Relaxed structures: InGaBP3

A uniaxial stress strained InGaBP3 along [0001]. Positive strain is tensile. Indices refer to the conventional cell of the ordered crystal (P3m1). The atoms and the rest of the lattice relaxed, so that the only stress is the imposed one.

InGaBP3 (P3m1), relaxed in AM05 (Quantum ESPRESSO):
{"group": "P3m1", "cell": {"a": 3.734, "c": 9.388}, "sites": [["B", "1b", "1/3", "2/3", 0.3341], ["Ga", "1c", "2/3", "1/3", 0.6473], ["In", "1a", 0, 0, 0.0058], ["P", "1a", 0, 0, 0.7387], ["P", "1b", "1/3", "2/3", 0.1272], ["P", "1c", "2/3", "1/3", 0.3969]]}

InGaBP3 (P3m1), relaxed in r2SCAN+D3(BJ) (GPAW):
{"group": "P3m1", "cell": {"a": 3.741, "c": 9.379}, "sites": [["B", "1b", "1/3", "2/3", 0.333], ["Ga", "1c", "2/3", "1/3", 0.6477], ["In", "1a", 0, 0, 0.0062], ["P", "1a", 0, 0, 0.7398], ["P", "1b", "1/3", "2/3", 0.1261], ["P", "1c", "2/3", "1/3", 0.3971]]}

InGaBP3 (P3m1), -1% uniaxial strain along [0001], relaxed in PBEsol (VASP):
{"group": "P3m1", "cell": {"a": 3.735, "c": 9.275}, "sites": [["B", "1b", "1/3", "2/3", 0.3348], ["Ga", "1c", "2/3", "1/3", 0.6479], ["In", "1a", 0, 0, 0.006], ["P", "1a", 0, 0, 0.738], ["P", "1b", "1/3", "2/3", 0.1266], ["P", "1c", "2/3", "1/3", 0.3968]]}

InGaBP3 (P3m1), -1% uniaxial strain along [0001], relaxed in AM05 (Quantum ESPRESSO):
{"group": "P3m1", "cell": {"a": 3.744, "c": 9.294}, "sites": [["B", "1b", "1/3", "2/3", 0.3346], ["Ga", "1c", "2/3", "1/3", 0.6481], ["In", "1a", 0, 0, 0.0061], ["P", "1a", 0, 0, 0.738], ["P", "1b", "1/3", "2/3", 0.1264], ["P", "1c", "2/3", "1/3", 0.3967]]}

InGaBP3 (P3m1), -1% uniaxial strain along [0001], relaxed in r2SCAN+D3(BJ) (GPAW):
{"group": "P3m1", "cell": {"a": 3.751, "c": 9.284}, "sites": [["B", "1b", "1/3", "2/3", 0.3334], ["Ga", "1c", "2/3", "1/3", 0.6485], ["In", "1a", 0, 0, 0.0067], ["P", "1a", 0, 0, 0.7392], ["P", "1b", "1/3", "2/3", 0.1254], ["P", "1c", "2/3", "1/3", 0.3969]]}

InGaBP3 (P3m1), -2% uniaxial strain along [0001], relaxed in PBEsol (VASP):
{"group": "P3m1", "cell": {"a": 3.746, "c": 9.182}, "sites": [["B", "1b", "1/3", "2/3", 0.3353], ["Ga", "1c", "2/3", "1/3", 0.6488], ["In", "1a", 0, 0, 0.0064], ["P", "1a", 0, 0, 0.7372], ["P", "1b", "1/3", "2/3", 0.1258], ["P", "1c", "2/3", "1/3", 0.3966]]}

InGaBP3 (P3m1), -2% uniaxial strain along [0001], relaxed in AM05 (Quantum ESPRESSO):
{"group": "P3m1", "cell": {"a": 3.754, "c": 9.2}, "sites": [["B", "1b", "1/3", "2/3", 0.3351], ["Ga", "1c", "2/3", "1/3", 0.6489], ["In", "1a", 0, 0, 0.0066], ["P", "1a", 0, 0, 0.7373], ["P", "1b", "1/3", "2/3", 0.1256], ["P", "1c", "2/3", "1/3", 0.3965]]}

InGaBP3 (P3m1), -2% uniaxial strain along [0001], relaxed in r2SCAN+D3(BJ) (GPAW):
{"group": "P3m1", "cell": {"a": 3.761, "c": 9.191}, "sites": [["B", "1b", "1/3", "2/3", 0.3339], ["Ga", "1c", "2/3", "1/3", 0.6493], ["In", "1a", 0, 0, 0.0072], ["P", "1a", 0, 0, 0.7385], ["P", "1b", "1/3", "2/3", 0.1245], ["P", "1c", "2/3", "1/3", 0.3966]]}

InGaBP3 (P3m1), -3% uniaxial strain along [0001], relaxed in PBEsol (VASP):
{"group": "P3m1", "cell": {"a": 3.757, "c": 9.088}, "sites": [["B", "1b", "1/3", "2/3", 0.3358], ["Ga", "1c", "2/3", "1/3", 0.6496], ["In", "1a", 0, 0, 0.007], ["P", "1a", 0, 0, 0.7364], ["P", "1b", "1/3", "2/3", 0.1249], ["P", "1c", "2/3", "1/3", 0.3963]]}

InGaBP3 (P3m1), -3% uniaxial strain along [0001], relaxed in AM05 (Quantum ESPRESSO):
{"group": "P3m1", "cell": {"a": 3.765, "c": 9.106}, "sites": [["B", "1b", "1/3", "2/3", 0.3357], ["Ga", "1c", "2/3", "1/3", 0.6498], ["In", "1a", 0, 0, 0.0071], ["P", "1a", 0, 0, 0.7365], ["P", "1b", "1/3", "2/3", 0.1248], ["P", "1c", "2/3", "1/3", 0.3962]]}

InGaBP3 (P3m1), -3% uniaxial strain along [0001], relaxed in r2SCAN+D3(BJ) (GPAW):
{"group": "P3m1", "cell": {"a": 3.772, "c": 9.097}, "sites": [["B", "1b", "1/3", "2/3", 0.3343], ["Ga", "1c", "2/3", "1/3", 0.6503], ["In", "1a", 0, 0, 0.0078], ["P", "1a", 0, 0, 0.7377], ["P", "1b", "1/3", "2/3", 0.1237], ["P", "1c", "2/3", "1/3", 0.3962]]}

InGaBP3 (P3m1), -3% uniaxial strain along [0001], other dimensions held, relaxed in PBEsol (VASP):
{"group": "P3m1", "cell": {"a": 3.726, "c": 9.088}, "sites": [["B", "1b", "1/3", "2/3", 0.3363], ["Ga", "1c", "2/3", "1/3", 0.6489], ["In", "1a", 0, 0, 0.0061], ["P", "1a", 0, 0, 0.7367], ["P", "1b", "1/3", "2/3", 0.1258], ["P", "1c", "2/3", "1/3", 0.3963]]}

InGaBP3 (P3m1), -3% uniaxial strain along [0001], other dimensions held, relaxed in AM05 (Quantum ESPRESSO):
{"group": "P3m1", "cell": {"a": 3.734, "c": 9.106}, "sites": [["B", "1b", "1/3", "2/3", 0.3361], ["Ga", "1c", "2/3", "1/3", 0.649], ["In", "1a", 0, 0, 0.0063], ["P", "1a", 0, 0, 0.7368], ["P", "1b", "1/3", "2/3", 0.1256], ["P", "1c", "2/3", "1/3", 0.3962]]}

InGaBP3 (P3m1), -3% uniaxial strain along [0001], other dimensions held, relaxed in r2SCAN+D3(BJ) (GPAW):
{"group": "P3m1", "cell": {"a": 3.741, "c": 9.097}, "sites": [["B", "1b", "1/3", "2/3", 0.3348], ["Ga", "1c", "2/3", "1/3", 0.6495], ["In", "1a", 0, 0, 0.0069], ["P", "1a", 0, 0, 0.7381], ["P", "1b", "1/3", "2/3", 0.1245], ["P", "1c", "2/3", "1/3", 0.3962]]}
